Relaxed structures: Cd5In3

In Cd5In3, every Cd atom was replaced by Mg, Zn or Pb. Each began in the structure of Cd5In3, and the atoms and the lattice relaxed within its symmetry.

Mg5In3 (P3m1), held on the lattice of Cd5In3, relaxed in PBEsol (GPAW):
{"group": "P3m1", "cell": {"a": 3.146, "c": 21.094}, "sites": [["In", "1b", "1/3", "2/3", 0.0674], ["In", "1b", "1/3", "2/3", 0.3144], ["In", "1c", "2/3", "1/3", 0.9341], ["Mg", "1b", "1/3", "2/3", 0.5605], ["Mg", "1b", "1/3", "2/3", 0.8096], ["Mg", "1c", "2/3", "1/3", 0.192], ["Mg", "1c", "2/3", "1/3", 0.4367], ["Mg", "1c", "2/3", "1/3", 0.6852]]}
